Relaxed structures: Sr2SnO4

In Sr2SnO4, one Sn atom in 4 was replaced by Na, Zr or Ru. All runs used one cell of 28 atoms, in which the atoms and the lattice relaxed.

Na substituting for Sn in Sr2SnO4 (P42/ncm), 1 in 4, spin-polarized, relaxed in r2SCAN:
{"group": "C2/m", "cell": {"a": 8.177, "b": 8.315, "c": 12.543, "beta": 91.36}, "sites": [["Na", "2a", 0, 0, 0], ["O", "4g", 0, 0.259, 0], ["O", "4h", 0, 0.2508, 0.5], ["O", "4i", 0.0533, 0, 0.1795], ["O", "4i", 0.0569, 0.5, 0.8359], ["O", "4i", 0.2413, 0.5, 0.0435], ["O", "4i", 0.2479, 0, 0.4765], ["O", "8j", 0.2453, 0.2883, 0.338], ["Sn", "2b", 0, 0.5, 0], ["Sn", "4f", 0.25, 0.25, 0.5], ["Sr", "4i", 0.0076, 0.5, 0.3533], ["Sr", "4i", 0.0223, 0, 0.638], ["Sr", "8j", 0.2466, 0.2374, 0.1418]]}

Na substituting for Sn in Sr2SnO4 (P42/ncm), 1 in 4, spin-polarized, relaxed in PBEsol:
{"group": "C2/m", "cell": {"a": 8.213, "b": 8.337, "c": 12.365, "beta": 90.3}, "sites": [["Na", "2a", 0, 0, 0], ["O", "4g", 0, 0.259, 0], ["O", "4h", 0, 0.2507, 0.5], ["O", "4i", 0.0575, 0.5, 0.8332], ["O", "4i", 0.0771, 0, 0.18], ["O", "4i", 0.2385, 0.5, 0.0454], ["O", "4i", 0.2496, 0.5, 0.5295], ["O", "8j", 0.2493, 0.2974, 0.3371], ["Sn", "2b", 0, 0.5, 0], ["Sn", "4f", 0.25, 0.25, 0.5], ["Sr", "4i", 0.0143, 0.5, 0.3549], ["Sr", "4i", 0.0176, 0, 0.6413], ["Sr", "8j", 0.2465, 0.2343, 0.143]]}

Zr substituting for Sn in Sr2SnO4 (P42/ncm), 1 in 4, relaxed in r2SCAN:
{"group": "C2/m", "cell": {"a": 8.196, "b": 8.188, "c": 12.53, "beta": 90.06}, "sites": [["O", "4g", 0, 0.2514, 0], ["O", "4h", 0, 0.25, 0.5], ["O", "4i", 0.0387, 0.5, 0.1635], ["O", "4i", 0.0423, 0, 0.8345], ["O", "4i", 0.2486, 0.5, 0.9749], ["O", "4i", 0.2495, 0.5, 0.4746], ["O", "8j", 0.2497, 0.2121, 0.3379], ["Sn", "2b", 0, 0.5, 0], ["Sn", "4f", 0.25, 0.25, 0.5], ["Sr", "4i", 0.0117, 0, 0.3548], ["Sr", "4i", 0.0122, 0.5, 0.6463], ["Sr", "8j", 0.2498, 0.2366, 0.8512], ["Zr", "2a", 0, 0, 0]]}

Zr substituting for Sn in Sr2SnO4 (P42/ncm), 1 in 4, relaxed in PBEsol:
{"group": "C2/m", "cell": {"a": 8.209, "b": 8.193, "c": 12.382, "beta": 90.08}, "sites": [["O", "4g", 0, 0.2506, 0], ["O", "4h", 0, 0.2497, 0.5], ["O", "4i", 0.0444, 0.5, 0.1645], ["O", "4i", 0.0484, 0, 0.8341], ["O", "4i", 0.2492, 0.5, 0.4693], ["O", "4i", 0.2495, 0.5, 0.9713], ["O", "8j", 0.2497, 0.2055, 0.3367], ["Sn", "2b", 0, 0.5, 0], ["Sn", "4f", 0.25, 0.25, 0.5], ["Sr", "4i", 0.0141, 0, 0.3545], ["Sr", "4i", 0.015, 0.5, 0.6463], ["Sr", "8j", 0.2497, 0.2339, 0.8515], ["Zr", "2a", 0, 0, 0]]}

Ru substituting for Sn in Sr2SnO4 (P42/ncm), 1 in 4, spin-polarized, relaxed in r2SCAN:
{"group": "C2/m", "cell": {"a": 8.123, "b": 8.126, "c": 12.436, "beta": 90.03}, "sites": [["O", "4g", 0, 0.2484, 0], ["O", "4h", 0, 0.2494, 0.5], ["O", "4i", 0.0283, 0, 0.157], ["O", "4i", 0.0324, 0.5, 0.8376], ["O", "4i", 0.2483, 0, 0.9789], ["O", "4i", 0.2496, 0, 0.4766], ["O", "8j", 0.2499, 0.2838, 0.3356], ["Ru", "2a", 0, 0, 0], ["Sn", "2b", 0, 0.5, 0], ["Sn", "4f", 0.25, 0.25, 0.5], ["Sr", "4i", 0.0109, 0.5, 0.3525], ["Sr", "4i", 0.0112, 0, 0.6485], ["Sr", "8j", 0.2493, 0.2403, 0.142]]}

Ru substituting for Sn in Sr2SnO4 (P42/ncm), 1 in 4, spin-polarized, relaxed in PBEsol:
{"group": "C2/m", "cell": {"a": 8.125, "b": 8.123, "c": 12.31, "beta": 90.07}, "sites": [["O", "4g", 0, 0.2471, 0], ["O", "4h", 0, 0.2496, 0.5], ["O", "4i", 0.0347, 0, 0.1579], ["O", "4i", 0.0389, 0.5, 0.8369], ["O", "4i", 0.2468, 0, 0.9739], ["O", "4i", 0.2497, 0, 0.4709], ["O", "8j", 0.2498, 0.2907, 0.3345], ["Ru", "2a", 0, 0, 0], ["Sn", "2b", 0, 0.5, 0], ["Sn", "4f", 0.25, 0.25, 0.5], ["Sr", "4i", 0.0136, 0.5, 0.3525], ["Sr", "4i", 0.0138, 0, 0.6489], ["Sr", "8j", 0.2484, 0.2375, 0.142]]}
